Monoclinic B5N3As2 from first principles

The starting structure is that of BN (F-43m), with 2/5 of the N replaced by As in one ordered arrangement.

Structure relaxed by r2SCAN in the program VASP. Also run on that structure: the hybrid HSE06 (VASP). Relaxed separately: PBEsol (VASP) and the machine-learned potential MACE-MPA-0.

Computing times, on virtual CPUs of a shared AMD EPYC server
Method | k-points | One run
r2SCAN (VASP) | 12×12×12 | not given
r2SCAN (GPAW) | 12×12×12 | 51 min on 8 CPUs
PBEsol (VASP) | 12×12×12 | not given
LAK (VASP) | 12×12×12 | not given
v2-sregTM (VASP) | 12×12×12 | not given
HSE06 (VASP) | 7×7×7 | not given
MACE-MPA-0 | n/a | under 1 s on 1 CPU
One run is the wall time to compute the 10-atom cell from scratch, at fixed geometry with those k-points, plus any analysis of its bands, orbitals and charges, which differs between methods.

The density of states is a broadened average over interpolated bands, and can be 20% or more from the value at the Fermi level itself.

Monoclinic, Cm (No. 8), with a = 9.554 Å, b = 2.907 Å, c = 7.165 Å, β = 119.2°
B 2a (0.006, 0, 0.005), 2a (0.559, 0, 0.341), 2a (0.234, 0, 0.843), 2a (0.801, 0, 0.167), 2a (0.399, 0, 0.654)
N 2a (0.981, 0, 0.210), 2a (0.206, 0, 0.048), 2a (0.416, 0, 0.882)
As 2a (0.604, 0, 0.653), 2a (0.793, 0, 0.447)

At 0 K, MACE-MPA-0 finds no imaginary vibration in a supercell of 40 atoms.

Property | Method and value
Band gap (eV) | r2SCAN gives 0.23, HSE06 gives 0.74, PBEsol gives 0.00
Formation energy (eV/atom) | r2SCAN gives −0.241, PBEsol gives −0.270, MACE-MPA-0 gives −0.195
Volume per atom (Å³) | r2SCAN gives 8.68, PBEsol gives 8.58, MACE-MPA-0 gives 8.75
Bulk modulus (GPa) | MACE-MPA-0 gives 203
Density of states at E_F (states/eV per atom) | PBEsol gives 0.04

The tight-binding model GFN1-xTB disagrees on the band gap, giving 1.83 eV.